Relaxed structures: CaPtGa6

Biaxial strain was applied to CaPtGa6 in the (001) plane. Positive strain is tensile. Indices refer to the conventional cell of the ordered crystal (P4/mmm). The atoms and the rest of the lattice relaxed, so that the only stress is the imposed one.

CaPtGa6 (P4/mmm), relaxed in r2SCAN (VASP):
{"group": "P4/mmm", "cell": {"a": 4.295, "c": 8.162}, "sites": [["Ca", "1a", 0, 0, 0], ["Ga", "2h", 0.5, 0.5, 0.1485], ["Ga", "4i", 0, 0.5, 0.3273], ["Pt", "1b", 0, 0, 0.5]]}

CaPtGa6 (P4/mmm), relaxed in PBEsol (GPAW):
{"group": "P4/mmm", "cell": {"a": 4.28, "c": 8.233}, "sites": [["Ca", "1a", 0, 0, 0], ["Ga", "2h", 0.5, 0.5, 0.1475], ["Ga", "4i", 0, 0.5, 0.328], ["Pt", "1b", 0, 0, 0.5]]}

CaPtGa6 (P4/mmm), -1% biaxial strain in the (001) plane, relaxed in r2SCAN (VASP):
{"group": "P4/mmm", "cell": {"a": 4.252, "c": 8.273}, "sites": [["Ca", "1a", 0, 0, 0], ["Ga", "2h", 0.5, 0.5, 0.1469], ["Ga", "4i", 0, 0.5, 0.3268], ["Pt", "1b", 0, 0, 0.5]]}

CaPtGa6 (P4/mmm), -1% biaxial strain in the (001) plane, relaxed in PBEsol (GPAW):
{"group": "P4/mmm", "cell": {"a": 4.237, "c": 8.35}, "sites": [["Ca", "1a", 0, 0, 0], ["Ga", "2h", 0.5, 0.5, 0.1458], ["Ga", "4i", 0, 0.5, 0.3272], ["Pt", "1b", 0, 0, 0.5]]}

CaPtGa6 (P4/mmm), -0.5% biaxial strain in the (001) plane, relaxed in r2SCAN (VASP):
{"group": "P4/mmm", "cell": {"a": 4.273, "c": 8.215}, "sites": [["Ca", "1a", 0, 0, 0], ["Ga", "2h", 0.5, 0.5, 0.1477], ["Ga", "4i", 0, 0.5, 0.3271], ["Pt", "1b", 0, 0, 0.5]]}

CaPtGa6 (P4/mmm), -0.5% biaxial strain in the (001) plane, relaxed in PBEsol (GPAW):
{"group": "P4/mmm", "cell": {"a": 4.259, "c": 8.29}, "sites": [["Ca", "1a", 0, 0, 0], ["Ga", "2h", 0.5, 0.5, 0.1466], ["Ga", "4i", 0, 0.5, 0.3277], ["Pt", "1b", 0, 0, 0.5]]}

CaPtGa6 (P4/mmm), +0.5% biaxial strain in the (001) plane, relaxed in r2SCAN (VASP):
{"group": "P4/mmm", "cell": {"a": 4.316, "c": 8.124}, "sites": [["Ca", "1a", 0, 0, 0], ["Ga", "2h", 0.5, 0.5, 0.1491], ["Ga", "4i", 0, 0.5, 0.3277], ["Pt", "1b", 0, 0, 0.5]]}

CaPtGa6 (P4/mmm), +0.5% biaxial strain in the (001) plane, relaxed in PBEsol (GPAW):
{"group": "P4/mmm", "cell": {"a": 4.302, "c": 8.184}, "sites": [["Ca", "1a", 0, 0, 0], ["Ga", "2h", 0.5, 0.5, 0.1483], ["Ga", "4i", 0, 0.5, 0.3283], ["Pt", "1b", 0, 0, 0.5]]}

CaPtGa6 (P4/mmm), +1% biaxial strain in the (001) plane, relaxed in r2SCAN (VASP):
{"group": "P4/mmm", "cell": {"a": 4.337, "c": 8.085}, "sites": [["Ca", "1a", 0, 0, 0], ["Ga", "2h", 0.5, 0.5, 0.1498], ["Ga", "4i", 0, 0.5, 0.3282], ["Pt", "1b", 0, 0, 0.5]]}

CaPtGa6 (P4/mmm), +1% biaxial strain in the (001) plane, relaxed in PBEsol (GPAW):
{"group": "P4/mmm", "cell": {"a": 4.323, "c": 8.142}, "sites": [["Ca", "1a", 0, 0, 0], ["Ga", "2h", 0.5, 0.5, 0.149], ["Ga", "4i", 0, 0.5, 0.3286], ["Pt", "1b", 0, 0, 0.5]]}

CaPtGa6 (P4/mmm), +1% biaxial strain in the (001) plane, other dimensions held, relaxed in r2SCAN (VASP):
{"group": "P4/mmm", "cell": {"a": 4.337, "c": 8.162}, "sites": [["Ca", "1a", 0, 0, 0], ["Ga", "2h", 0.5, 0.5, 0.1494], ["Ga", "4i", 0, 0.5, 0.3284], ["Pt", "1b", 0, 0, 0.5]]}

CaPtGa6 (P4/mmm), +1% biaxial strain in the (001) plane, other dimensions held, relaxed in PBEsol (GPAW):
{"group": "P4/mmm", "cell": {"a": 4.323, "c": 8.233}, "sites": [["Ca", "1a", 0, 0, 0], ["Ga", "2h", 0.5, 0.5, 0.1486], ["Ga", "4i", 0, 0.5, 0.3291], ["Pt", "1b", 0, 0, 0.5]]}
